Relaxed structures: LaB4C2

In LaB4C2, one La atom in 4 was replaced by Zr, Ce or Hf. All runs used one cell of 28 atoms, in which the atoms and the lattice relaxed.

Zr substituting for La in LaB4C2 (Amm2), 1 in 4, relaxed in PBE (VASP):
{"group": "Fmm2", "cell": {"a": 7.849, "b": 11.949, "c": 11.405}, "sites": [["B", "8d", 0.1081, 0, 0.7287], ["B", "8d", 0.1089, 0, 0.2253], ["B", "16e", 0.1092, 0.2437, 0.4867], ["B", "16e", 0.2455, 0.1722, 0.0805], ["B", "16e", 0.2462, 0.0784, 0.8303], ["C", "16e", 0.2292, 0.1467, 0.9462], ["C", "16e", 0.2487, 0.1029, 0.1948], ["La", "4a", 0, 0, 0.4896], ["La", "8c", 0, 0.2468, 0.754], ["Zr", "4a", 0, 0, 0.9405]]}

Ce substituting for La in LaB4C2 (Amm2), 1 in 4, relaxed in PBE (VASP):
{"group": "Fmm2", "cell": {"a": 7.911, "b": 11.968, "c": 11.343}, "sites": [["B", "8d", 0.1074, 0, 0.7328], ["B", "8d", 0.108, 0, 0.2311], ["B", "16e", 0.108, 0.2495, 0.4838], ["B", "16e", 0.249, 0.0772, 0.8285], ["B", "16e", 0.2492, 0.1719, 0.0782], ["C", "16e", 0.2476, 0.1484, 0.942], ["C", "16e", 0.2499, 0.1011, 0.6921], ["Ce", "4a", 0, 0, 0.9905], ["La", "4a", 0, 0, 0.4948], ["La", "8c", 0, 0.2497, 0.2444]]}

Hf substituting for La in LaB4C2 (Amm2), 1 in 4, relaxed in PBE (VASP):
{"group": "Fmm2", "cell": {"a": 7.859, "b": 11.893, "c": 11.423}, "sites": [["B", "8d", 0.1081, 0, 0.7291], ["B", "8d", 0.1085, 0, 0.2242], ["B", "16e", 0.109, 0.2424, 0.4874], ["B", "16e", 0.2455, 0.1722, 0.0807], ["B", "16e", 0.2459, 0.0788, 0.8302], ["C", "16e", 0.2222, 0.1457, 0.9468], ["C", "16e", 0.2482, 0.1031, 0.195], ["Hf", "4a", 0, 0, 0.9368], ["La", "4a", 0, 0, 0.4883], ["La", "8c", 0, 0.2467, 0.754]]}
